Pd6AlSn2 (P-62m)

The starting structure is a calculated one from the Alexandria database (agm005815132).

r2SCAN: meta-GGA DFT (our DFT code), gave the structure
PBEsol: plane-wave DFT (our DFT code), relaxed for itself
SevenNet-0: machine-learned potential, relaxed for itself

Computing times, on virtual CPUs of a shared Intel Xeon server
Method | k-points | One run
r2SCAN (our DFT code) | 5×5×9 | 1.7 min on 1 CPU
r2SCAN (VASP) | 5×5×9 | not given
PBEsol (our DFT code) | 5×5×9 | 3.6 min on 1 CPU
r2SCAN (our DFT code, second run) | 5×5×9 | 2.3 min on 1 CPU
HSE06 (our DFT code) | 5×5×9 | 3.3 min on 6 CPUs
SevenNet-0 | n/a | under 1 s on 1 CPU
One run is the wall time to compute the 9-atom cell from scratch, at fixed geometry with those k-points, plus any analysis of its bands, orbitals and charges, which differs between methods.

The density of states is a broadened average over interpolated bands, and can be 20% or more from the value at the Fermi level itself.

data_Pd6AlSn2
_symmetry_space_group_name_H-M 'P-62m'
_symmetry_Int_Tables_number 189
_cell_length_a 7.019
_cell_length_b 7.019
_cell_length_c 3.435
_cell_angle_alpha 90
_cell_angle_beta 90
_cell_angle_gamma 120
loop_
_atom_site_label
_atom_site_fract_x
_atom_site_fract_y
_atom_site_fract_z
Al1 0 0 0
Pd1 0 0.6198 0
Pd2 0 0.2549 0.5
Sn1 0.3333 0.6667 0.5

Property | r2SCAN | PBEsol | SevenNet-0
Formation energy (eV/atom) | −0.633 | −0.647 | −0.633
Volume per atom (Å³) | 16.29 | 15.96 | 16.46
Bulk modulus (GPa) | n/a | 154 | 138
Density of states at E_F (states/eV per atom) | 0.31 | 0.33 | n/a
Highest phonon at Γ (cm⁻¹) | n/a | 351 | 293

It has no band gap in r2SCAN. It has none in HSE06 either.

At 0 K, PBEsol finds no imaginary vibration at the zone centre.